Computed properties of Cu8InSn2 (C2/m)

This crystal was built from Au8InSn2 (C2/m) by replacing Au by Cu.

We optimised the atoms and lattice with plane-wave PBEsol, keeping the symmetry. For comparison we relaxed it with the hybrid HSE06 and the hybrid HSE03.

Computing times, on virtual CPUs of a shared AMD EPYC server
Method | k-points | One run
PBEsol | 7×5×7 | 66 s on 1 CPU
r2SCAN | 7×5×7 | 57 s on 1 CPU
HSE03 | 7×5×7 | 66 s on 8 CPUs
HSE06 | 7×5×7 | 72 s on 8 CPUs
One run is the wall time to compute the 11-atom cell from scratch, at fixed geometry with those k-points, plus any analysis of its bands, orbitals and charges, which differs between methods.

PBEsol: This metal's shear constants change too much with the k-mesh or smearing to give. HSE06 tends to make a metal's bands too wide and its moments too large, so a GGA is often nearer to measurement. HSE03 tends to make a metal's bands too wide and its moments too large, so a GGA is often nearer to measurement. HSE03 is the screened hybrid HSE with about the range that was first printed for it, which is shorter than HSE06's. The density of states is a broadened average over interpolated bands, and can be 20% or more from the value at the Fermi level itself.

data_Cu8InSn2
_symmetry_space_group_name_H-M 'C2/m'
_symmetry_Int_Tables_number 12
_cell_length_a 14.559
_cell_length_b 3.69
_cell_length_c 6.103
_cell_angle_alpha 90
_cell_angle_beta 107.33
_cell_angle_gamma 90
loop_
_atom_site_label
_atom_site_fract_x
_atom_site_fract_y
_atom_site_fract_z
In1 0 0 0
Sn1 0.2836 0 0.3416
Cu1 0.0801 0 0.4626
Cu2 0.8285 0 0.0792
Cu3 0.6363 0 0.1947
Cu4 0.459 0 0.279

In PBEsol it is unstable against its elements.

Property | PBEsol | HSE06 | HSE03
Formation energy (eV/atom) | 0.056 | 0.014 | n/a
Volume per atom (Å³) | 14.23 | 14.86 | 14.92
Density of states within 0.4 eV of E_F (states/eV per atom) | 0.30 | 0.21 | 0.23
Highest phonon at Γ (cm⁻¹) | 200 | n/a | n/a

It has no band gap in PBEsol. It has none in HSE03 or HSE06 either. The machine-learned potential PET-OMat-S has no result, as it relaxes the parent to another structure.